Relaxed structures: MgH4As2O8

In MgH4As2O8, one As atom in 4 (site 1 of 2) was replaced by Si, P or Ge. All runs used one cell of 30 atoms, in which the atoms and the lattice relaxed.

Si substituting for As (site 1 of 2) in MgH4As2O8 (P-1), 1 in 4, spin-polarized, relaxed in PBE (VASP):
30
Lattice="-5.4421 0.8315 -0.1449 2.0322 3.9238 -7.3048 -1.8326 -5.1377 -7.1436" pbc="T T T"
Mg -3.773 -0.211 -13.941
O -0.251 -0.654 -13.376
O -2.663 0.567 -12.371
As -1.045 0.121 -12.073
H -3.045 1.614 -11.07
O -0.973 -0.915 -10.666
H -1.91 -1.283 -10.382
O -3.204 2.028 -10.163
O -3.147 -1.972 -9.978
H -5.544 -0.65 -9.378
As -3.889 -1.966 -8.453
O -5.395 -1.074 -8.491
O -4.346 -3.561 -7.977
Mg 0.514 3.71 -7.927
O -2.182 0.946 -7.3
O -2.932 -1.377 -7.158
H -2.683 0.045 -7.163
O -0.985 3.16 -6.646
Si -1.26 1.641 -6.135
O 0.208 0.914 -6.04
H 0.376 0.295 -5.292
O -2.062 1.571 -4.694
O -2.057 -2.443 -4.414
H -3.336 0.843 -4.199
O -4.265 0.48 -3.944
H -1.762 2.194 -3.943
H -2.214 -2.034 -3.505
As -4.223 -0.529 -2.511
O -2.603 -0.963 -2.211
O -5.037 0.26 -1.231

P substituting for As (site 1 of 2) in MgH4As2O8 (P-1), 1 in 4, relaxed in PBE (VASP):
30
Lattice="-5.4803 0.6961 -0.0685 2.1925 3.5722 -7.1879 -1.8703 -5.1065 -7.232" pbc="T T T"
O -0.113 -1.025 -13.372
O -2.52 0.268 -12.426
As -0.914 -0.198 -12.11
H -2.922 1.239 -11.034
H -3.527 -2.827 -10.755
O -0.896 -1.257 -10.705
H -1.846 -1.55 -10.451
O -3.22 -2.085 -10.064
O -3.07 1.568 -10.093
H -0.059 -1.545 -9.245
As -3.847 -2.126 -8.419
O -5.257 -1.104 -8.39
O -4.404 -3.73 -8.121
Mg 0.662 3.183 -7.769
O -2.69 -1.63 -7.328
H -2.47 -0.25 -7.155
O -2.291 0.8 -7.044
Mg -5.861 -4.174 -6.737
O -0.841 2.724 -6.402
O -0.051 0.379 -5.963
P -1.318 1.312 -5.957
H 0.315 0.09 -5.082
O -1.971 1.358 -4.565
O -2.076 -2.444 -4.481
H -3.262 0.711 -4.109
O -4.213 0.409 -3.824
H -2.22 -2.13 -3.533
As -4.231 -0.681 -2.446
O -2.639 -1.189 -2.127
O -5.076 0.081 -1.17
